Cubic Ba2BiSbS6 from first principles

The starting structure is that of Ba2BiSbO6 (Fm-3m), with O replaced by S.

How was it computed?
The geometry is from LDA (VASP, 450 eV cutoff) under symmetry constraints. Values from the machine-learned potential PET-OMat-S follow a separate relaxation.

Computing times, on virtual CPUs of a shared server
Method | k-points | One run
LDA (VASP) | 6×6×6 | 3.4 min on 2 CPUs
PET-OMat-S | n/a | under 1 s on 1 CPU
One run is the wall time to compute the 10-atom cell from scratch, at fixed geometry with those k-points, plus any analysis of its bands, orbitals and charges, which differs between methods.

A machine-learned potential finds that this structure, once disturbed, distorts and gains at least 74 meV per atom. The density of states is a broadened average over interpolated bands, and can be 20% or more from the value at the Fermi level itself. The formation energy's elemental references include the S8 molecule.

Where are the atoms?
The crystal is cubic, Fm-3m (No. 225), with a = 10.154 Å. Its sites are S 24e (0, 0, 0.2432); Sb 4a (0, 0, 0); Ba 8c (1/4, 1/4, 1/4); Bi 4b (0, 0, 1/2).

What does the calculation predict?
Property | Method and value
Formation energy (eV/atom) | LDA gives −0.976, PET-OMat-S gives −0.860
Volume per atom (Å³) | LDA gives 26.17, PET-OMat-S gives 27.75
Density of states at E_F (states/eV per atom) | LDA gives 0.33

It has no band gap in LDA, and the states at the Fermi level are mainly S p.

What is known of its stability?
At 0 K, PET-OMat-S finds it unstable, with imaginary vibration at the zone centre (down to 106i cm⁻¹).